Relaxed structures: Sr2GaNbO6

Shear strain was applied to Sr2GaNbO6 between [100] and [001]. The strain is the decrease of the right angle between them, in hundredths of a radian. Indices refer to the conventional cell of the ordered crystal (P4/mmm). Only the atoms relaxed in the strained cells.

Sr2GaNbO6 (P4/mmm), +1.2% shear strain between [100] and [001], relaxed in PBEsol (Quantum ESPRESSO):
{"group": "P2/m", "cell": {"a": 3.949, "b": 3.949, "c": 7.935, "beta": 90.69}, "sites": [["Ga", "1e", 0.5, 0.5, 0], ["Nb", "1h", 0.5, 0.5, 0.5], ["O", "1b", 0, 0.5, 0], ["O", "1d", 0.5, 0, 0], ["O", "1f", 0, 0.5, 0.5], ["O", "1g", 0.5, 0, 0.5], ["O", "2n", 0.4985, 0.5, 0.2551], ["Sr", "2m", 0.0023, 0, 0.2175]]}

Sr2GaNbO6 (P4/mmm), +2.4% shear strain between [100] and [001], relaxed in PBEsol (Quantum ESPRESSO):
{"group": "P2/m", "cell": {"a": 3.949, "b": 3.949, "c": 7.935, "beta": 91.38}, "sites": [["Ga", "1e", 0.5, 0.5, 0], ["Nb", "1h", 0.5, 0.5, 0.5], ["O", "1b", 0, 0.5, 0], ["O", "1d", 0.5, 0, 0], ["O", "1f", 0, 0.5, 0.5], ["O", "1g", 0.5, 0, 0.5], ["O", "2n", 0.497, 0.5, 0.2551], ["Sr", "2m", 0.0047, 0, 0.2175]]}

Sr2GaNbO6 (P4/mmm), +3.6% shear strain between [100] and [001], relaxed in PBEsol (Quantum ESPRESSO):
{"group": "P2/m", "cell": {"a": 3.95, "b": 3.949, "c": 7.936, "beta": 92.06}, "sites": [["Ga", "1e", 0.5, 0.5, 0], ["Nb", "1h", 0.5, 0.5, 0.5], ["O", "1b", 0, 0.5, 0], ["O", "1d", 0.5, 0, 0], ["O", "1f", 0, 0.5, 0.5], ["O", "1g", 0.5, 0, 0.5], ["O", "2n", 0.4955, 0.5, 0.2551], ["Sr", "2m", 0.0071, 0, 0.2174]]}
